Relaxed structures: NbAs2

In NbAs2, a fraction x of the As atoms was replaced by P. Every composition used one cell of 6 atoms with 4 of these sites, and the atoms and the lattice relaxed.

NbAs2 (C2/m), relaxed in rev-vdW-DF2 (CP2K):
{"group": "C2/m", "cell": {"a": 9.472, "b": 3.42, "c": 7.863, "beta": 119.59}, "sites": [["As", "4i", 0.094, 0.5, 0.8912], ["As", "4i", 0.1414, 0, 0.5286], ["Nb", "4i", 0.1567, 0, 0.1953]]}

Nb2As3P (Cm), relaxed in PBEsol (VASP):
{"group": "Cm", "cell": {"a": 9.228, "b": 3.338, "c": 7.682, "beta": 119.72}, "sites": [["As", "2a", 0.0985, 0.5, 0.8915], ["As", "2a", 0.1303, 0, 0.5258], ["As", "2a", 0.4088, 0, 0.1095], ["Nb", "2a", 0.1634, 0, 0.2023], ["Nb", "2a", 0.3441, 0.5, 0.7995], ["P", "2a", 0.3548, 0.5, 0.4713]]}

NbAsP (Cm), relaxed in PBEsol (VASP):
{"group": "Cm", "cell": {"a": 9.091, "b": 3.3, "c": 7.639, "beta": 119.34}, "sites": [["As", "2a", 0.1002, 0.5, 0.8935], ["As", "2a", 0.1299, 0, 0.5257], ["Nb", "2a", 0.1617, 0, 0.2002], ["Nb", "2a", 0.3455, 0.5, 0.8044], ["P", "2a", 0.3536, 0.5, 0.4727], ["P", "2a", 0.4091, 0, 0.1037]]}

NbAsP (Cm), relaxed in rev-vdW-DF2 (CP2K):
{"group": "Cm", "cell": {"a": 9.215, "b": 3.351, "c": 7.713, "beta": 119.48}, "sites": [["As", "2a", 0.0992, 0.5, 0.8926], ["As", "2a", 0.1294, 0, 0.5259], ["Nb", "2a", 0.1623, 0, 0.2004], ["Nb", "2a", 0.3453, 0.5, 0.8046], ["P", "2a", 0.3533, 0.5, 0.4721], ["P", "2a", 0.4105, 0, 0.1043]]}

Nb2AsP3 (Cm), relaxed in PBEsol (VASP):
{"group": "Cm", "cell": {"a": 8.924, "b": 3.264, "c": 7.584, "beta": 118.58}, "sites": [["As", "2a", 0.1311, 0, 0.5255], ["Nb", "2a", 0.1604, 0, 0.195], ["Nb", "2a", 0.3474, 0.5, 0.8066], ["P", "2a", 0.1008, 0.5, 0.8996], ["P", "2a", 0.3528, 0.5, 0.4714], ["P", "2a", 0.4075, 0, 0.102]]}

NbP2 (C2/m), relaxed in rev-vdW-DF2 (CP2K):
{"group": "C2/m", "cell": {"a": 8.921, "b": 3.291, "c": 7.547, "beta": 119.13}, "sites": [["Nb", "4i", 0.16, 0, 0.2002], ["P", "4i", 0.0954, 0.5, 0.8974], ["P", "4i", 0.1335, 0, 0.5263]]}
